Cubic ZrFeRhGa from first principles

The starting structure is a calculated one from the Open Quantum Materials Database.

How was it computed?
VASP relaxed the cell in r2SCAN, with PBE PAW potentials (Fe, Ga_d, Zr_sv, Rh_pv), a 450 eV cutoff, Gaussian smearing of 0.1 eV. That geometry also served for rMS-RPBEl (VASP). A copy was also relaxed with PBEsol (VASP) and the machine-learned potential MACE-MPA-0.

Computing times, on virtual CPUs of a shared Intel Xeon server
Method | k-points | One run
r2SCAN (VASP) | 11×11×11 | not given
r2SCAN (GPAW) | 11×11×11 | 58 s on 8 CPUs
PBEsol (VASP) | 11×11×11 | not given
r2SCAN+SOC (VASP) | 11×11×11 | not given
OFR2 (VASP) | 11×11×11 | not given
rMS-RPBEl (VASP) | 11×11×11 | not given
MACE-MPA-0 | n/a | under 1 s on 1 CPU
PBEsol+DMFT (w2dynamics) | 10×10×10 | not given
One run is the wall time to compute the 4-atom cell from scratch, at fixed geometry with those k-points, plus any analysis of its bands, orbitals and charges, which differs between methods. DMFT's k-points and times are for primitive cells, which can have fewer atoms, and one run covers its bands and all the iterations of its loop.

The properties listed below are for a state with no moment on Fe. rMS-RPBEl is a regularised meta-GGA “made simple”, meant for molecules on metals. rMS-RPBEl typically makes a semiconductor's gap 0.8 eV too narrow. The density of states is a broadened average over interpolated bands, and can be 20% or more from the value at the Fermi level itself.

Where are the atoms?
data_ZrFeRhGa
_symmetry_space_group_name_H-M 'F-43m'
_symmetry_Int_Tables_number 216
_cell_length_a 6.153
_cell_length_b 6.153
_cell_length_c 6.153
_cell_angle_alpha 90
_cell_angle_beta 90
_cell_angle_gamma 90
loop_
_atom_site_label
_atom_site_fract_x
_atom_site_fract_y
_atom_site_fract_z
Fe1 0.25 0.25 0.25
Ga1 0 0 0.5
Zr1 0 0 0
Rh1 0.25 0.25 0.75

What does the calculation predict?
Property | r2SCAN | PBEsol | MACE-MPA-0 | rMS-RPBEl
Band gap (eV) | 0.00 | 0.00 | n/a | 0.14
Formation energy (eV/atom) | −0.520 | −0.604 | −0.517 | n/a
Volume per atom (Å³) | 14.56 | 14.28 | 15.07 | n/a
Bulk modulus (GPa) | n/a | 199 | 162 | n/a
Density of states at E_F (states/eV per atom) | 0.10 | 0.16 | n/a | n/a
Shear modulus (GPa) | n/a | 91 | 65 | n/a
Debye temperature from elasticity (K) | n/a | 428 | 366 | n/a
Highest phonon at Γ (cm⁻¹) | n/a | 229 | 199 | n/a

It has no band gap in r2SCAN, and the states at the Fermi level are mainly Fe d and Rh d. Dynamical mean-field theory (PBEsol+DMFT in w2dynamics; U = 6.6 eV and J = 0.82 eV on Fe d; U = 4.5 eV and J = 0.67 eV on Rh d) describes the paramagnet at 600 K. Such results depend on U and J. The paramagnet is a Fermi liquid. It has a mass enhancement of 1.5 and no large unscreened d moment.

What is known of its stability?
At 0 K, PBEsol finds no imaginary vibration at the zone centre.